Tetragonal Ag3SiTe4 from first principles

The starting structure is a calculated one from the Alexandria database (agm006033630).

Method
Our DFT code relaxed the cell in r2SCAN, with our DFT code's soft PAW datasets, plane waves to 500 eV, Gaussian smearing of 0.1 eV. A copy was also relaxed with PBEsol (our DFT code) and the machine-learned potential MACE-MPA-0.

Computing times, on virtual CPUs of a shared Intel Xeon server
Method | k-points | One run
r2SCAN (our DFT code) | 8×8×8 | 3.9 min on 1 CPU
r2SCAN (VASP) | 8×8×8 | not given
PBEsol (our DFT code) | 8×8×8 | 2.4 min on 1 CPU
TM (VASP) | 8×8×8 | not given
r2SCAN+D3(BJ)-ATM (our DFT code) | 8×8×8 | 1.9 min on 1 CPU
HSE06 (our DFT code) | 8×8×8 | 2.2 min on 16 CPUs
MACE-MPA-0 | n/a | under 1 s on 1 CPU
One run is the wall time to compute the 8-atom cell from scratch, at fixed geometry with those k-points, plus any analysis of its bands, orbitals and charges, which differs between methods.

The density of states is a broadened average over interpolated bands, and can be 20% or more from the value at the Fermi level itself.

Structure
The crystal is tetragonal (I-42m). Its primitive cell in POSCAR format:
Ag3SiTe4
1.0
3.1275 3.1275 6.2439
-3.1275 -3.1275 6.2439
3.1275 -3.1275 -6.2439
Si Ag Te
1 3 4
Direct
0.5 0.5 0
0 0 0
0.75 0.25 0.5
0.25 0.75 0.5
0.6143 0.6143 0.466
0.3857 0.8516 0
0.1484 0.1484 0.534
0.8516 0.3857 0

Properties
Property | r2SCAN | PBEsol | MACE-MPA-0
Formation energy (eV/atom) | −0.090 | −0.017 | −0.110
Volume per atom (Å³) | 30.54 | 29.43 | 31.78
Bulk modulus (GPa) | n/a | 52 | 34
Density of states at E_F (states/eV per atom) | 0.66 | 0.60 | n/a
Shear modulus (GPa) | n/a | 11 | 9
Debye temperature from elasticity (K) | n/a | 145 | 136
Highest phonon at Γ (cm⁻¹) | n/a | 325 | 301

It has no band gap in r2SCAN, and the states at the Fermi level are mainly Te p. It has none in HSE06 either.

Stability
At 0 K, PBEsol finds no imaginary vibration at the zone centre.